Computed properties of Ba3SnS4 (Pmm2)

The starting structure is a calculated one from the Open Quantum Materials Database.

Method
The geometry is from r2SCAN (VASP, 520 eV cutoff) under symmetry constraints. Single-point runs followed with the hybrid HSE06 (VASP). Values from PBEsol (VASP) and the machine-learned potential SevenNet-0 follow a separate relaxation.

Computing times, on virtual CPUs of a shared Intel Xeon server
Method | k-points | One run
r2SCAN (VASP) | 6×2×6 | not given
PBEsol (VASP) | 6×2×6 | not given
GLLB-SC (GPAW) | 6×2×6 | 3.2 min on 2 CPUs
HSE06 (VASP) | 3×1×3 | not given
SevenNet-0 | n/a | under 1 s on 1 CPU
One run is the wall time to compute the 8-atom cell from scratch, at fixed geometry with those k-points, plus any analysis of its bands, orbitals and charges, which differs between methods.

The formation energy's elemental references include the S8 molecule.

Structure
data_Ba3SnS4
_symmetry_space_group_name_H-M 'Pmm2'
_symmetry_Int_Tables_number 25
_cell_length_a 4.439
_cell_length_b 12.385
_cell_length_c 4.563
_cell_angle_alpha 90
_cell_angle_beta 90
_cell_angle_gamma 90
loop_
_atom_site_label
_atom_site_fract_x
_atom_site_fract_y
_atom_site_fract_z
S1 0.5 0 0.4996
S2 0.5 0.5 0.2986
S3 0 0.2586 0.0049
Sn1 0 0.5 0.9673
Ba1 0 0 0.0013
Ba2 0.5 0.261 0.5023

Ba has 6 S at 3.10 to 3.23 Å; Sn has 4 S at 2.69 to 3.00 Å.

Properties
Property | r2SCAN | HSE06 | PBEsol | SevenNet-0
Band gap (eV) | 1.08 | 1.37 | 0.93 | n/a
Formation energy (eV/atom) | −1.919 | n/a | −1.711 | −1.705
Volume per atom (Å³) | 31.36 | n/a | 30.09 | 32.08
Bulk modulus (GPa) | 39 | n/a | 42 | 36
Harmonic-mean electron mass (m_e) | 0.693 | n/a | 0.502 | n/a
Harmonic-mean hole mass (m_e) | n/a | n/a | 0.46 | n/a
Shear modulus (GPa) | 18 | n/a | 19 | 16

In r2SCAN the gap is direct; the valence edge is mainly S p and Sn s; the conduction edge is mainly Sn p. GLLB-SC in the program GPAW disagrees on the harmonic-mean hole mass, giving 0.77 m_e.

Stability
At 0 K, PBEsol finds no imaginary vibration at the zone centre.